Relaxed structures: TaS2

In TaS2, one Ta atom in 8 was replaced by Li or Pt. All runs used one cell of 24 atoms, in which the atoms and the lattice relaxed.

Li substituting for Ta in TaS2 (R-3m), 1 in 8, relaxed in r2SCAN+rVV10:
{"group": "R3", "cell": {"a": 6.826, "c": 35.561}, "sites": [["Li", "3a", 0, 0, 0.5821], ["S", "3a", 0, 0, 0.1261], ["S", "3a", 0, 0, 0.2904], ["S", "3a", 0, 0, 0.7085], ["S", "3a", 0, 0, 0.8735], ["S", "9b", 0.0061, 0.5039, 0.8746], ["S", "9b", 0.1663, 0.833, 0.4594], ["S", "9b", 0.1666, 0.8331, 0.0418], ["S", "9b", 0.1692, 0.8292, 0.6228], ["Ta", "3a", 0, 0, 0.4175], ["Ta", "9b", 0.0001, 0.5252, 0.582], ["Ta", "9b", 0.167, 0.334, 0.7506]]}

Li substituting for Ta in TaS2 (R-3m), 1 in 8, relaxed in rVV10:
{"group": "R3", "cell": {"a": 6.905, "c": 35.578}, "sites": [["Li", "3a", 0, 0, 0.5822], ["S", "3a", 0, 0, 0.1266], ["S", "3a", 0, 0, 0.2909], ["S", "3a", 0, 0, 0.7078], ["S", "3a", 0, 0, 0.8731], ["S", "9b", 0.0052, 0.5038, 0.874], ["S", "9b", 0.1662, 0.8328, 0.46], ["S", "9b", 0.1666, 0.8331, 0.0412], ["S", "9b", 0.1685, 0.8294, 0.6234], ["Ta", "3a", 0, 0, 0.4175], ["Ta", "9b", 0.0002, 0.5281, 0.582], ["Ta", "9b", 0.1671, 0.3341, 0.7505]]}

Pt substituting for Ta in TaS2 (R-3m), 1 in 8, relaxed in r2SCAN+rVV10:
24
Lattice="6.774 -0.0002 -0.0313 3.3868 5.8433 -0.0157 -3.4421 -1.9479 11.9938" pbc="T T T"
S 6.644 1.913 1.339
S 8.513 4.883 1.443
S 5.131 4.887 1.457
S 3.254 1.994 1.647
Ta 3.481 -0.11 2.945
Ta 0.094 0.126 2.999
Pt 1.429 2.932 2.971
Ta 5.145 2.931 2.955
S 3.26 3.864 4.284
S 1.753 0.981 4.469
S 5.143 0.974 4.455
S 6.657 3.95 4.564
S -0.062 0.003 7.51
S 3.321 0.002 7.501
S 1.625 2.925 7.509
S 5.014 2.927 7.489
Ta 1.635 0.973 9.021
Ta 5.022 0.974 9.005
Ta 3.325 3.897 9.007
Ta 6.712 3.897 9.004
S -1.743 -0.974 10.548
S 1.636 -0.977 10.54
S -0.051 1.943 10.541
S 3.337 1.948 10.522

Pt substituting for Ta in TaS2 (R-3m), 1 in 8, relaxed in rVV10:
24
Lattice="6.864 0.0001 -0.0355 3.4321 5.9184 -0.0155 -3.4955 -1.9682 11.9913" pbc="T T T"
S 6.712 1.927 1.305
S 5.194 4.953 1.434
S 8.628 4.966 1.408
S 3.304 2.014 1.627
Ta 3.538 -0.118 2.926
Ta 0.107 0.14 3.012
Pt 1.429 2.972 2.969
Ta 5.22 2.971 2.95
S 3.313 3.924 4.298
S 1.781 0.98 4.497
S 5.207 0.988 4.47
S 6.725 4.017 4.588
S -0.07 0.006 7.488
S 3.359 0.005 7.479
S 1.639 2.965 7.486
S 5.074 2.967 7.466
Ta 1.651 0.987 9.018
Ta 5.083 0.989 9.002
Ta 3.364 3.95 9.002
Ta 6.795 3.95 9.001
S 3.377 1.976 10.538
S -1.77 -0.986 10.567
S 1.651 -0.988 10.555
S -0.056 1.968 10.56
